Relaxed structures: HfZrO4

Films of HfZrO4 with (001) faces were cut to different thicknesses. Each has the bulk's composition, and bare surfaces. Indices refer to the conventional cell of the ordered crystal (P21/c). On the tetragonal axes of the simpler crystal in which Zr and Hf aren't told apart, (001) is of the type {101}. The in-plane lattice was held at the bulk's, and all atoms relaxed.

The (001) surface of HfZrO4 (P21/c), 5.4 Å film, relaxed in PBEsol (Quantum ESPRESSO):
12
Lattice="5.8156 0 0 0 4.8384 0 0 0 17.3456" pbc="T T F"
O 5.702 1.012 6.55
O 2.778 1.413 6.573
Zr 4.129 0.273 7.418
Hf 1.202 2.176 7.454
O 5.243 3.347 8.052
O 2.319 3.875 8.066
O 3.926 0.928 9.294
O 1.035 1.456 9.28
Zr 5.039 2.692 9.927
Hf 2.151 4.596 9.891
O 3.466 3.431 10.796
O 0.575 3.832 10.773

The (001) surface of HfZrO4 (P21/c), 8.0 Å film, relaxed in PBEsol (Quantum ESPRESSO):
18
Lattice="5.8156 0 0 0 4.8384 0 0 0 20.0254" pbc="T T F"
O 5.676 1.018 6.589
O 2.76 1.425 6.594
Zr 4.094 0.182 7.377
Hf 1.183 2.277 7.419
O 5.233 3.326 8.125
O 2.301 3.917 8.141
O 3.938 0.911 9.242
O 1.045 1.497 9.235
Hf 2.235 0 10.013
Zr 5.143 2.419 10.013
O 3.426 3.342 10.791
O 0.533 3.927 10.783
O 2.17 0.922 11.884
O 5.053 1.512 11.9
Hf 3.288 2.561 12.606
Zr 0.377 4.657 12.649
O 1.711 3.413 13.432
O 4.61 3.82 13.437

The (001) surface of HfZrO4 (P21/c), 10.7 Å film, relaxed in PBEsol (Quantum ESPRESSO):
24
Lattice="5.8156 0 0 0 4.8384 0 0 0 22.7053" pbc="T T F"
O 5.676 1.023 6.567
O 2.757 1.405 6.576
Zr 4.1 0.216 7.388
Hf 1.186 2.229 7.434
O 5.255 3.342 8.1
O 2.325 3.883 8.122
O 1.008 1.467 9.249
O 3.91 0.925 9.253
Zr 5.096 2.541 9.982
Hf 2.205 4.739 9.976
O 0.531 3.925 10.844
O 3.42 3.335 10.862
O 2.169 0.916 11.844
O 5.057 1.506 11.862
Zr 0.493 0.122 12.724
Hf 3.383 2.319 12.729
O 1.678 3.345 13.452
O 4.581 3.886 13.457
O 0.334 0.923 14.605
O 3.263 1.463 14.584
Zr 1.488 2.635 15.317
Hf 4.402 4.649 15.272
O 5.728 3.442 16.138
O 2.832 3.824 16.129
